Relaxed structures: NbMo2S3Se3

Biaxial strain was applied to a sheet of NbMo2S3Se3 in its plane. Positive strain is tensile. Only the atoms relaxed in the strained cells.

A sheet of NbMo2S3Se3, relaxed in PBE (VASP):
9
Lattice="8.76 -0.0009 0 -0.6294 3.2615 0 0 0 16.4667" pbc="T T F"
Se 4.324 2.526 6.48
S 1.857 0.358 6.767
S 7.571 1.461 6.78
Nb 5.603 1.081 8.219
Mo 2.48 2.17 8.239
Mo 0.036 0.007 8.289
S 4.343 2.53 9.725
Se 1.919 0.37 9.956
Se 7.521 1.451 9.971

A sheet of NbMo2S3Se3, +0.5% biaxial strain in its plane, relaxed in PBE (VASP):
9
Lattice="8.8035 -0.001 0 -0.6326 3.2779 0 0 0 16.4667" pbc="T T F"
Se 4.345 2.538 6.485
S 1.867 0.36 6.774
S 7.607 1.468 6.787
Nb 5.63 1.087 8.219
Mo 2.493 2.181 8.239
Mo 0.037 0.007 8.288
S 4.364 2.542 9.719
Se 1.928 0.372 9.95
Se 7.56 1.459 9.965

A sheet of NbMo2S3Se3, +1% biaxial strain in its plane, relaxed in PBE (VASP):
9
Lattice="8.8473 -0.0011 0 -0.6357 3.2942 0 0 0 16.4667" pbc="T T F"
Se 4.366 2.551 6.491
S 1.877 0.362 6.78
S 7.644 1.475 6.794
Nb 5.658 1.092 8.22
Mo 2.506 2.192 8.239
Mo 0.038 0.007 8.287
S 4.384 2.555 9.713
Se 1.937 0.374 9.944
Se 7.599 1.467 9.959

A sheet of NbMo2S3Se3, +2% biaxial strain in its plane, relaxed in PBE (VASP):
9
Lattice="8.9349 -0.0011 0 -0.642 3.3269 0 0 0 16.4667" pbc="T T F"
Se 4.408 2.576 6.502
S 1.896 0.366 6.793
S 7.717 1.489 6.806
Nb 5.713 1.103 8.22
Mo 2.532 2.214 8.239
Mo 0.039 0.008 8.285
S 4.426 2.58 9.701
Se 1.955 0.377 9.932
Se 7.678 1.482 9.948
